Relaxed structures: BaNbNO2

In BaNbNO2, every Ba atom was replaced by Ca or Sr. Each began in the structure of BaNbNO2, and the atoms and the lattice relaxed within its symmetry.

SrNbNO2 (P4mm), held on the lattice of BaNbNO2, relaxed in HSE06 (VASP):
{"group": "P4mm", "cell": {"a": 4.024, "c": 4.497}, "sites": [["N", "1b", 0.5, 0.5, 0.0939], ["Nb", "1b", 0.5, 0.5, 0.4897], ["O", "2c", 0, 0.5, 0.5786], ["Sr", "1a", 0, 0, 0.961]]}
